Tetragonal Sc3TiAl2O9 from first principles

Sc3TiAl2O9 was derived from La3FeAl2O9 (P4/mmm; itself made from LaAlO3 by substitution) by replacing Fe by Ti, then replacing La by Sc.

The geometry is from PBEsol (VASP, 520 eV cutoff) under symmetry constraints. Values from the machine-learned potential SevenNet-l3i5 follow a separate relaxation.

Computing times, on virtual CPUs of a shared server
Method | k-points | One run
PBEsol (VASP) | 9×9×3 | 2 min on 2 CPUs
SCAN (VASP) | 9×9×3 | 5.7 min on 2 CPUs
SevenNet-l3i5 | n/a | 1.1 s on 1 CPU
One run is the wall time to compute the 15-atom cell from scratch, at fixed geometry with those k-points, plus any analysis of its bands, orbitals and charges, which differs between methods.

A machine-learned potential finds that this structure, once disturbed, distorts and gains at least 207 meV per atom. The density of states is a broadened average over interpolated bands, and can be 20% or more from the value at the Fermi level itself. The orbitals' densities at the program's own Fermi level add up to more than the PBEsol density of states. Two such values in three are over 10% too low, and some by half.

Method | Formation energy (eV/atom) | Volume per atom (Å³) | Density of states within 0.4 eV of E_F (states/eV per atom)
PBEsol | −2.944 | 10.06 | 0.22
SevenNet-l3i5 | −2.807 | 10.40 | n/a

It has no band gap in PBEsol, and the states at the Fermi level are mainly Sc d.

At 0 K, SevenNet-l3i5 finds it unstable, with imaginary vibration at the zone centre (down to 276i cm⁻¹).

The crystal is tetragonal (P4/mmm). Its primitive cell in extended XYZ format, in Å:
15
Lattice="0 0 -3.6863 0 -3.6863 0 -11.106 0 0" pbc="T T T"
O 0 -1.843 0
O -1.935 0 0
O 0 0 -1.843
O -3.69 -1.843 0
O -5.553 0 0
O -3.69 0 -1.843
O -7.416 -1.843 0
O -9.171 0 0
O -7.416 0 -1.843
Al -3.753 0 0
Al -7.353 0 0
Ti 0 0 0
Sc -2.212 -1.843 -1.843
Sc -5.553 -1.843 -1.843
Sc -8.894 -1.843 -1.843